Relaxed structures: SnPt3S2Se6

One point defect at a time was put into SnPt3S2Se6: S vacancy (next to 3 Sn); Se vacancy (site 5 of 6); Pt vacancy (site 1 of 3). The perfect cell has 36 atoms. Its lattice was held, and the atoms relaxed.

A neutral S vacancy (next to 3 Sn) in SnPt3S2Se6 (P3m1), 36-atom cell, relaxed in r2SCAN+D3(BJ):
35
Lattice="5.5618 -3.2111 0 5.5618 3.2111 0 0 0 21.7841" pbc="T T T"
Se 1.86 -1.027 0.891
Se 5.556 -1.027 0.891
Se 9.27 -1.015 0.879
Se 7.581 -1.979 3.796
Se 5.397 1.232 3.796
Se 3.708 -1.833 4.228
Sn 5.787 -3.04 5.271
Sn 7.19 0.172 5.271
Sn 3.708 0.253 6.101
S 5.936 -1.179 6.983
S 7.042 2.032 6.983
Se 1.882 0.935 9.803
Se 5.533 0.935 9.803
Se 9.27 0.942 9.778
Pt 3.708 -0.134 11.132
Pt 7.415 -0.131 11.102
Pt 5.562 3.08 11.102
Se 5.575 -1.203 12.415
Se 3.708 2.021 12.407
Se 7.402 2.008 12.415
Se 1.856 1.041 15.098
Se 5.56 1.041 15.098
Se 9.27 1.042 15.098
Pt 3.708 -0.026 16.406
Pt 7.416 -0.026 16.404
Pt 5.562 3.185 16.404
Se 5.563 -1.095 17.709
Se 3.708 2.118 17.707
Se 7.415 2.116 17.709
S 3.708 -2.098 20.219
S 7.415 -2.099 20.215
S 5.562 1.113 20.215
Pt 5.563 -3.166 21.378
Pt 3.708 0.044 21.379
Pt 7.414 0.045 21.378

A neutral S vacancy (next to 3 Sn) in SnPt3S2Se6 (P3m1), 36-atom cell, relaxed in PBE+D3(BJ) (doubtful: it relaxed to a cell whose proportions differ from the given one's by over 8%):
35
Lattice="5.6152 -3.2419 0 5.6152 3.2419 0 0 0 20.323" pbc="T T T"
Se 1.875 -1.035 0.902
Se 5.612 -1.035 0.902
Se 9.359 -1.018 0.876
Se 2.057 1.187 3.427
Se 5.43 1.187 3.427
Se 3.744 -1.843 3.804
Sn 5.811 -3.095 4.907
Sn 7.291 0.147 4.907
Sn 3.744 0.245 5.749
S 5.943 -1.201 6.636
S 7.159 2.041 6.636
Se 1.913 0.966 9.099
Se 5.575 0.966 9.099
Se 9.359 0.97 9.066
Pt 3.744 -0.116 10.425
Pt 7.485 -0.107 10.385
Pt 5.617 3.135 10.385
Se 5.632 -1.191 11.687
Se 3.744 2.064 11.67
Se 7.47 2.051 11.687
Se 1.874 1.047 14.002
Se 5.613 1.047 14.002
Se 9.359 1.049 14.002
Pt 3.744 -0.029 15.293
Pt 7.487 -0.029 15.291
Pt 5.615 3.213 15.291
Se 5.617 -1.106 16.584
Se 3.744 2.136 16.58
Se 7.486 2.136 16.584
S 3.744 -2.116 18.794
S 7.487 -2.121 18.785
S 5.616 1.121 18.785
Pt 5.618 -3.197 19.93
Pt 3.744 0.045 19.935
Pt 7.485 0.045 19.93

A neutral Se vacancy (site 5 of 6) in SnPt3S2Se6 (P3m1), 36-atom cell, relaxed in r2SCAN+D3(BJ):
{"group": "P31m", "cell": {"a": 6.422, "c": 21.784}, "sites": [["Pt", "3c", 0, 0.3283, 0.4888], ["Pt", "3c", 0, 0.3334, 0.0193], ["Pt", "3c", 0, 0.3342, 0.2492], ["S", "1a", 0, 0, 0.6765], ["S", "2b", "1/3", "2/3", 0.677], ["S", "3c", 0, 0.6667, 0.0727], ["Se", "1a", 0, 0, 0.19], ["Se", "1a", 0, 0, 0.9599], ["Se", "2b", "1/3", "2/3", 0.1892], ["Se", "2b", "1/3", "2/3", 0.4287], ["Se", "2b", "1/3", "2/3", 0.9598], ["Se", "3c", 0, 0.6672, 0.8178], ["Se", "3c", 0, 0.6692, 0.3095], ["Se", "3c", 0, 0.6724, 0.5457], ["Sn", "3c", 0, 0.3337, 0.7439]]}

A neutral Se vacancy (site 5 of 6) in SnPt3S2Se6 (P3m1), 36-atom cell, relaxed in PBE+D3(BJ) (doubtful: it relaxed to a cell whose proportions differ from the given one's by over 8%):
{"group": "P31m", "cell": {"a": 6.484, "c": 20.323}, "sites": [["Pt", "3c", 0, 0.665, 0.7518], ["Pt", "3c", 0, 0.6665, 0.9806], ["Pt", "3c", 0, 0.6738, 0.5106], ["S", "1a", 0, 0, 0.3303], ["S", "2b", "1/3", "2/3", 0.3283], ["S", "3c", 0, 0.3336, 0.9242], ["Se", "1a", 0, 0, 0.0435], ["Se", "1a", 0, 0, 0.814], ["Se", "2b", "1/3", "2/3", 0.0439], ["Se", "2b", "1/3", "2/3", 0.5741], ["Se", "2b", "1/3", "2/3", 0.8154], ["Se", "3c", 0, 0.3277, 0.4502], ["Se", "3c", 0, 0.331, 0.6875], ["Se", "3c", 0, 0.3326, 0.1761], ["Sn", "3c", 0, 0.666, 0.2563]]}

A neutral Pt vacancy (site 1 of 3) in SnPt3S2Se6 (P3m1), 36-atom cell, relaxed in r2SCAN+D3(BJ):
{"group": "P31m", "cell": {"a": 6.422, "c": 21.784}, "sites": [["Pt", "1a", 0, 0, 0.2414], ["Pt", "1a", 0, 0, 0.4828], ["Pt", "2b", "1/3", "2/3", 0.0276], ["Pt", "2b", "1/3", "2/3", 0.2401], ["Pt", "2b", "1/3", "2/3", 0.4827], ["S", "3c", 0, 0.3713, 0.0836], ["S", "3c", 0, 0.6644, 0.6825], ["Se", "3c", 0, 0.3314, 0.8237], ["Se", "3c", 0, 0.3331, 0.5433], ["Se", "3c", 0, 0.3352, 0.3001], ["Se", "3c", 0, 0.661, 0.9658], ["Se", "3c", 0, 0.6667, 0.423], ["Se", "3c", 0, 0.6667, 0.1799], ["Sn", "1a", 0, 0, 0.749], ["Sn", "2b", "1/3", "2/3", 0.7503]]}

A neutral Pt vacancy (site 1 of 3) in SnPt3S2Se6 (P3m1), 36-atom cell, relaxed in PBE+D3(BJ) (doubtful: it relaxed to a cell whose proportions differ from the given one's by over 8%):
{"group": "P31m", "cell": {"a": 6.484, "c": 20.323}, "sites": [["Pt", "1a", 0, 0, 0.5153], ["Pt", "1a", 0, 0, 0.7588], ["Pt", "2b", "1/3", "2/3", 0.5152], ["Pt", "2b", "1/3", "2/3", 0.76], ["Pt", "2b", "1/3", "2/3", 0.984], ["S", "3c", 0, 0.3355, 0.3167], ["S", "3c", 0, 0.6302, 0.9238], ["Se", "3c", 0, 0.3197, 0.0443], ["Se", "3c", 0, 0.3337, 0.5789], ["Se", "3c", 0, 0.3341, 0.8247], ["Se", "3c", 0, 0.6652, 0.6965], ["Se", "3c", 0, 0.6663, 0.1627], ["Se", "3c", 0, 0.6673, 0.4509], ["Sn", "1a", 0, 0, 0.2435], ["Sn", "2b", "1/3", "2/3", 0.2439]]}
